Relaxed structures: Pt3PdGeSi3

One point defect at a time was put into Pt3PdGeSi3: Ge vacancy; Pt-on-Pd antisite. The perfect cell has 32 atoms. Its lattice was held, and the atoms relaxed.

A neutral Ge vacancy in Pt3PdGeSi3 (Pm), 32-atom cell, relaxed in PBEsol:
31
Lattice="0 5.9712 -5.6005 0 6.0037 5.6006 7.2165 -0.0162 -5.6006" pbc="T T T"
Pd 7.203 4.126 -8.402
Si 3.623 6.422 -7.393
Si 7.202 6.422 -7.393
Pt 1.8 7.144 -5.569
Pt 5.412 7.135 -5.608
Pt 3.67 4.874 -5.525
Pt 7.155 4.874 -5.525
Si 3.698 2.54 -4.703
Si 7.127 2.54 -4.703
Si 3.62 8.468 -4.565
Si 7.205 8.468 -4.565
Si 1.808 5.456 -3.846
Si 5.412 5.477 -3.834
Si 5.412 11.425 -3.816
Pt 1.777 1.759 -2.803
Pt 5.412 1.788 -2.839
Pd 3.591 4.125 -2.828
Pt 1.832 7.747 -2.803
Pt 5.412 7.726 -2.785
Pd 3.622 10.13 -2.802
Si 3.628 6.502 -1.739
Si 7.196 6.502 -1.739
Ge 1.734 3.533 -1.023
Ge 5.412 3.518 -1.025
Ge 1.874 9.52 -1.023
Pt 3.57 4.861 0.036
Pt 5.412 7.109 0.029
Pt 1.808 7.16 0.032
Pt 0.039 10.849 0.036
Si 1.8 5.472 1.755
Pd 0.017 4.141 2.772

A neutral Pt-on-Pd antisite in Pt3PdGeSi3 (Pm), 32-atom cell, relaxed in PBEsol:
32
Lattice="0 5.9712 -5.6005 0 6.0037 5.6006 7.2165 -0.0162 -5.6006" pbc="T T T"
Si 3.607 6.452 -7.387
Ge 5.415 3.498 -6.61
Pt 3.606 4.866 -5.55
Pt 1.803 7.112 -5.588
Pt 5.411 7.113 -5.589
Si 3.611 2.472 -4.585
Si 3.606 8.459 -4.585
Si 1.82 5.47 -3.818
Si 5.42 5.477 -3.821
Si 5.396 11.457 -3.818
Pt 0 4.158 -2.851
Pt 1.815 1.798 -2.821
Pt 5.418 1.781 -2.819
Pd 3.634 4.136 -2.82
Pt 1.798 7.769 -2.819
Pt 5.402 7.786 -2.821
Pd 3.583 10.124 -2.82
Si 0 6.47 -1.785
Si 3.609 6.468 -1.787
Ge 1.802 3.514 -1.01
Ge 5.412 3.511 -1.011
Ge 1.805 9.499 -1.011
Pt 1.805 7.129 0.011
Pt 5.413 7.128 0.012
Pt 0 10.884 0.006
Pt 0 4.89 0.062
Pt 3.61 4.883 0.05
Si 0 2.486 1.013
Si 0 8.481 1.005
Si 1.797 5.493 1.78
Pd 0 4.145 2.778
Si 0 6.495 3.802
